Relaxed structures: InB3P2Sb2

In InB3P2Sb2, every P atom was replaced by N or As. Each began in the structure of InB3P2Sb2, and the atoms and the lattice relaxed within its symmetry.

InB3P2Sb2 (P-4m2), relaxed in r2SCAN+SOC (our DFT code):
{"group": "P-4m2", "cell": {"a": 3.658, "c": 10.788}, "sites": [["B", "1b", 0.5, 0.5, 0], ["B", "2e", 0, 0, 0.2469], ["In", "1c", 0.5, 0.5, 0.5], ["P", "2g", 0, 0.5, 0.3425], ["Sb", "2g", 0, 0.5, 0.8776]]}

InB3P2Sb2 (P-4m2), relaxed in MS0 (VASP):
{"group": "P-4m2", "cell": {"a": 3.655, "c": 10.818}, "sites": [["B", "1b", 0.5, 0.5, 0], ["B", "2e", 0, 0, 0.2473], ["In", "1c", 0.5, 0.5, 0.5], ["P", "2g", 0, 0.5, 0.3427], ["Sb", "2g", 0, 0.5, 0.8775]]}

InB3N2Sb2 (P-4m2), unstable to distortion according to a learned potential, relaxed in PBEsol (our DFT code):
{"group": "P-4m2", "cell": {"a": 3.383, "c": 9.746}, "sites": [["B", "1b", 0.5, 0.5, 0], ["B", "2e", 0, 0, 0.287], ["In", "1c", 0.5, 0.5, 0.5], ["N", "2g", 0, 0.5, 0.3616], ["Sb", "2g", 0, 0.5, 0.8593]]}

InB3N2Sb2 (P-4m2), unstable to distortion according to a learned potential, relaxed in r2SCAN+SOC (our DFT code):
{"group": "P-4m2", "cell": {"a": 3.422, "c": 9.716}, "sites": [["B", "1b", 0.5, 0.5, 0], ["B", "2e", 0, 0, 0.2842], ["In", "1c", 0.5, 0.5, 0.5], ["N", "2g", 0, 0.5, 0.3637], ["Sb", "2g", 0, 0.5, 0.8594]]}

InB3N2Sb2 (P-4m2), unstable to distortion according to a learned potential, relaxed in MS0 (VASP):
{"group": "P-4m2", "cell": {"a": 3.434, "c": 9.724}, "sites": [["B", "1b", 0.5, 0.5, 0], ["B", "2e", 0, 0, 0.2824], ["In", "1c", 0.5, 0.5, 0.5], ["N", "2g", 0, 0.5, 0.3636], ["Sb", "2g", 0, 0.5, 0.8594]]}

InB3N2Sb2 (P-4m2), unstable to distortion according to a learned potential, relaxed in HSE06 (our DFT code):
{"group": "P-4m2", "cell": {"a": 3.411, "c": 9.659}, "sites": [["B", "1b", 0.5, 0.5, 0], ["B", "2e", 0, 0, 0.283], ["In", "1c", 0.5, 0.5, 0.5], ["N", "2g", 0, 0.5, 0.3644], ["Sb", "2g", 0, 0.5, 0.8595]]}

InB3As2Sb2 (P-4m2), relaxed in PBEsol (our DFT code):
{"group": "P-4m2", "cell": {"a": 3.716, "c": 10.97}, "sites": [["As", "2g", 0, 0.5, 0.3382], ["B", "1b", 0.5, 0.5, 0], ["B", "2e", 0, 0, 0.2377], ["In", "1c", 0.5, 0.5, 0.5], ["Sb", "2g", 0, 0.5, 0.8815]]}

InB3As2Sb2 (P-4m2), relaxed in r2SCAN+SOC (our DFT code):
{"group": "P-4m2", "cell": {"a": 3.738, "c": 11.011}, "sites": [["As", "2g", 0, 0.5, 0.3393], ["B", "1b", 0.5, 0.5, 0], ["B", "2e", 0, 0, 0.2376], ["In", "1c", 0.5, 0.5, 0.5], ["Sb", "2g", 0, 0.5, 0.8814]]}

InB3As2Sb2 (P-4m2), relaxed in MS0 (VASP):
{"group": "P-4m2", "cell": {"a": 3.737, "c": 11.027}, "sites": [["As", "2g", 0, 0.5, 0.3396], ["B", "1b", 0.5, 0.5, 0], ["B", "2e", 0, 0, 0.238], ["In", "1c", 0.5, 0.5, 0.5], ["Sb", "2g", 0, 0.5, 0.8811]]}

InB3As2Sb2 (P-4m2), relaxed in HSE06 (our DFT code):
{"group": "P-4m2", "cell": {"a": 3.725, "c": 10.979}, "sites": [["As", "2g", 0, 0.5, 0.3387], ["B", "1b", 0.5, 0.5, 0], ["B", "2e", 0, 0, 0.2372], ["In", "1c", 0.5, 0.5, 0.5], ["Sb", "2g", 0, 0.5, 0.8816]]}

InB3As2Sb2 (P-4m2), held on the lattice of InB3P2Sb2, relaxed in r2SCAN (our DFT code):
{"group": "P-4m2", "cell": {"a": 3.658, "c": 10.793}, "sites": [["As", "2g", 0, 0.5, 0.3386], ["B", "1b", 0.5, 0.5, 0], ["B", "2e", 0, 0, 0.2382], ["In", "1c", 0.5, 0.5, 0.5], ["Sb", "2g", 0, 0.5, 0.8813]]}

InB3As2Sb2 (P-4m2), held on the lattice of InB3P2Sb2, relaxed in PBEsol (our DFT code):
{"group": "P-4m2", "cell": {"a": 3.633, "c": 10.741}, "sites": [["As", "2g", 0, 0.5, 0.3376], ["B", "1b", 0.5, 0.5, 0], ["B", "2e", 0, 0, 0.2385], ["In", "1c", 0.5, 0.5, 0.5], ["Sb", "2g", 0, 0.5, 0.8813]]}

InB3As2Sb2 (P-4m2), held on the lattice of InB3P2Sb2, relaxed in r2SCAN+SOC (our DFT code):
{"group": "P-4m2", "cell": {"a": 3.658, "c": 10.788}, "sites": [["As", "2g", 0, 0.5, 0.3387], ["B", "1b", 0.5, 0.5, 0], ["B", "2e", 0, 0, 0.2383], ["In", "1c", 0.5, 0.5, 0.5], ["Sb", "2g", 0, 0.5, 0.8813]]}

InB3As2Sb2 (P-4m2), held on the lattice of InB3P2Sb2, relaxed in MS0 (VASP):
{"group": "P-4m2", "cell": {"a": 3.655, "c": 10.818}, "sites": [["As", "2g", 0, 0.5, 0.3391], ["B", "1b", 0.5, 0.5, 0], ["B", "2e", 0, 0, 0.2388], ["In", "1c", 0.5, 0.5, 0.5], ["Sb", "2g", 0, 0.5, 0.881]]}

InB3As2Sb2 (P-4m2), held on the lattice of InB3P2Sb2, relaxed in HSE06 (our DFT code):
{"group": "P-4m2", "cell": {"a": 3.645, "c": 10.757}, "sites": [["As", "2g", 0, 0.5, 0.3382], ["B", "1b", 0.5, 0.5, 0], ["B", "2e", 0, 0, 0.2379], ["In", "1c", 0.5, 0.5, 0.5], ["Sb", "2g", 0, 0.5, 0.8815]]}
